ZrCrAlN (P-6m2)

This crystal was modelled from ZrTiAlN (P-6m2; itself made from Ti2AlN by substitution) by replacing Ti by Cr.

Quantum ESPRESSO relaxed the cell in PBEsol, with GBRV 1.5 ultrasoft PBEsol pseudopotentials, cutoffs of 40 Ry for the orbitals and 320 Ry for the density, and Gaussian smearing of 0.1 eV. A copy was also relaxed with the machine-learned potential MACE-MPA-0.

Computing times, on virtual CPUs of a shared server
Method | k-points | One run
PBEsol (Quantum ESPRESSO) | 15×15×3 | 1.9 min on 8 CPUs
MACE-MPA-0 | n/a | under 1 s on 1 CPU
One run is the wall time to compute the 8-atom cell from scratch, at fixed geometry with those k-points, plus any analysis of its bands, orbitals and charges, which differs between methods.

The density of states is a broadened average over interpolated bands, and can be 20% or more from the value at the Fermi level itself. The spins were started parallel, and another order may lie lower.

Formation energy (eV/atom): PBEsol gives −0.729, MACE-MPA-0 gives −0.590
Spin moment per atom (μB): PBEsol gives 0.34
Volume per atom (Å³): PBEsol gives 13.58, MACE-MPA-0 gives 13.86
Bulk modulus (GPa): MACE-MPA-0 gives 139
Density of states at E_F (states/eV per atom): PBEsol gives 0.61

It has no band gap in PBEsol, and the states at the Fermi level are mainly Cr d and Zr d.

At 0 K, MACE-MPA-0 finds no imaginary vibration in a supercell of 32 atoms.

The crystal is hexagonal (P-6m2). Its primitive cell in extended XYZ format, in Å:
8
Lattice="3.0597 0 0 -1.5299 2.6498 0 0 0 13.4031" pbc="T T T"
N 0 0 9.656
N 0 0 3.747
Al 0 1.767 6.702
Al 1.53 0.883 0
Cr 1.53 0.883 4.625
Cr 1.53 0.883 8.778
Zr 0 1.767 11.03
Zr 0 1.767 2.373